Monoclinic Sr2CaCl6 from first principles

This crystal was modelled from Sr2MgI6 (C2/m) by replacing I by Cl, then replacing Mg by Ca.

How was it computed?
VASP relaxed the cell in r2SCAN, with PBE PAW potentials (Cl, Ca_sv, Sr_sv), a 450 eV cutoff, Gaussian smearing of 0.02 eV. That geometry also served for the hybrid HSE06 (VASP). A copy was also relaxed with PBEsol (VASP).

Computing times, on virtual CPUs of a shared Intel Xeon server
Method | k-points | One run
r2SCAN (VASP) | 7×7×3 | 3.8 min on 6 CPUs
PBEsol (VASP) | 7×7×3 | 5.2 min on 1 CPU
HSE06 (VASP) | 4×4×2 | 5 min on 16 CPUs
HSE06+BSE (VASP) | 6×6×3 | 42 min on 16 CPUs
One run is the wall time to compute the 9-atom cell from scratch, at fixed geometry with those k-points, plus any analysis of its bands, orbitals and charges, which differs between methods. The time of a method with +BSE in its name includes its semilocal bands and screening, but not the run whose gap it borrows.

A machine-learned potential finds that this structure, once disturbed, distorts and gains at least 37 meV per atom. Optical values are for the mean permittivity over polarisations, from direct transitions, broadened by 0.1 eV or more, and lack excitons, local fields and phonons. They have a k-mesh of their own (10×10×4), which can leave them a few per cent off. For HSE06 they come from the transitions of r2SCAN, all moved by the difference between the direct gaps, which can jump by a few tenths of an eV where that gap changes its k-point or its bands. The onset of absorption is not the band gap. In tests on known crystals, it was typically 23% too low in PBEsol and 8% too low in r2SCAN, but 9% too high with the hybrid HSE06. In tests on transparent crystals, the index at 589 nm was typically 11% too high in PBEsol and 6% too high in r2SCAN, and 3 or 4% off with the hybrid HSE06.

Where are the atoms?
The crystal is monoclinic (C2/m). Its primitive cell in extended XYZ format, in Å:
9
Lattice="0 -4.1266 0 -5.9951 2.0633 -1.0203 1.4421 0 -9.9793" pbc="T T T"
Ca 0 0 0
Sr -2.556 -2.063 -3.515
Sr -1.997 0 -7.485
Cl -3.875 -2.063 -8.408
Cl -0.678 0 -2.591
Cl -0.852 -2.063 -5.877
Cl -3.701 0 -5.123
Cl -0.359 -2.063 -9.447
Cl -4.194 0 -1.553

Sr has 7 Cl at 2.86 to 3.28 Å; Ca has 6 Cl at 2.68 to 2.79 Å.

What is known of its stability?
At 0 K, PBEsol finds no imaginary vibration at the zone centre.

What does the calculation predict?
Property | r2SCAN | HSE06 | PBEsol
Band gap (eV) | 5.02 | 5.97 | 4.36
Formation energy (eV/atom) | −2.729 | n/a | −2.450
Volume per atom (Å³) | 28.11 | n/a | 27.23
Onset of strong absorption (10 per μm), in eV | 6.45 | 7.21 | 5.75
Reflectance at 589 nm (%) | 7.6 | 6.9 | 9.2
Refractive index at 589 nm | 1.76 | 1.71 | 1.87

In r2SCAN the gap is indirect; the valence edge is mainly Cl p; the conduction edge is mainly Ca d. Excitons were added by the Bethe-Salpeter equation (HSE06+BSE, in VASP), on PBEsol bands moved rigidly to the gap of HSE06. In tests, such excitons' binding energies lay up to 35% above those of published calculations. The ions are held still. In a polar crystal their screening weakens the real binding, at times severalfold if it is well under 1 eV. The equation's k-mesh and limited bands can put its refractive index 5% off, or 10% near the absorption edge. HSE06's gap is often 1 to 3 eV too narrow in a wide-gap crystal, and about 1 eV in a thin film, which puts the excitons too low by as much, and an index up to 15% too high. In HSE06+BSE, the lowest direct exciton's binding energy is 0.68 eV, the lowest bright exciton's energy is 5.38 eV and the mean refractive index at 589 nm is 1.81. The binding energy counts from the smallest direct gap, and that exciton is bright.